Orthorhombic ZrTiNi8As4 from first principles

ZrTiNi8As4 was modelled from ZrNi4As2 (P42/mnm) by replacing 50% of the Zr by Ti in an ordered pattern.

We optimised the atoms and lattice with plane-wave PBEsol in VASP, keeping the symmetry. For comparison we relaxed it with the machine-learned potential PET-OMat-S.

Computing times, on virtual CPUs of a shared server
Method | k-points | One run
PBEsol (VASP) | 5×5×9 | 92 s on 4 CPUs
LAK (VASP) | 5×5×9 | 4.9 min on 8 CPUs
PET-OMat-S | n/a | under 1 s on 1 CPU
One run is the wall time to compute the 14-atom cell from scratch, at fixed geometry with those k-points, plus any analysis of its bands, orbitals and charges, which differs between methods.

The density of states is a broadened average over interpolated bands, and can be 20% or more from the value at the Fermi level itself. The properties listed below are for a state with no moment on Ni.

data_ZrTiNi8As4
_symmetry_space_group_name_H-M 'Cmmm'
_symmetry_Int_Tables_number 65
_cell_length_a 9.752
_cell_length_b 9.848
_cell_length_c 3.714
_cell_angle_alpha 90
_cell_angle_beta 90
_cell_angle_gamma 90
loop_
_atom_site_label
_atom_site_fract_x
_atom_site_fract_y
_atom_site_fract_z
Ni1 0.1275 0.2813 0.5
Ni2 0.2183 0.1261 0
As1 0.2904 0 0.5
As2 0 0.2224 0
Ti1 0 0.5 0
Zr1 0 0 0.5

Property | Method and value
Formation energy (eV/atom) | PBEsol gives −0.550, PET-OMat-S gives −0.483
Volume per atom (Å³) | PBEsol gives 12.74, PET-OMat-S gives 13.15
Bulk modulus (GPa) | PET-OMat-S gives 170
Density of states within 0.4 eV of E_F (states/eV per atom) | PBEsol gives 0.76

It has no band gap in PBEsol, and the states at the Fermi level are mainly Ni d.

At 0 K, PET-OMat-S finds no imaginary vibration in a supercell of 28 atoms.